Crystal record: Mo2Se3Te (Pmm2)

The starting structure is that of MoSe2 (P6_3/mmc), with 1/4 of the Se replaced by Te in one ordered arrangement.

How was it computed?
PBE+D3(BJ): plane-wave DFT (VASP), gave the structure
SevenNet-l3i5+D3(BJ): machine-learned potential, relaxed for itself

Computing times, on virtual CPUs of a shared server
Method | k-points | One run
PBE+D3(BJ) (VASP) | 8×2×4 | 2.9 min on 2 CPUs
r2SCAN+rVV10 (VASP) | 8×2×4 | 4.8 min on 4 CPUs
SevenNet-l3i5+D3(BJ) | n/a | under 1 s on 1 CPU
One run is the wall time to compute the 12-atom cell from scratch, at fixed geometry with those k-points, plus any analysis of its bands, orbitals and charges, which differs between methods.

Where are the atoms?
Orthorhombic, Pmm2 (No. 25), with a = 3.333 Å, b = 13.049 Å, c = 5.763 Å
Se 2g (0, 0.1268, 0.833), 2g (0, 0.3709, 0.169), 2h (1/2, 0.1274, 0.332)
Mo 1b (0, 1/2, 0.843), 1c (1/2, 0, 0.665), 1d (1/2, 1/2, 0.325), 1a (0, 0, 0.167)
Te 2h (1/2, 0.3578, 0.666)

What does the calculation predict?
Method | Formation energy (eV/atom) | Bulk modulus (GPa) | Shear modulus (GPa)
PBE+D3(BJ) | −0.563 | 53 | 40
SevenNet-l3i5+D3(BJ) | −0.580 | 45 | 16

What is known of its stability?
At 0 K, PBE+D3(BJ) finds no imaginary vibration at the zone centre.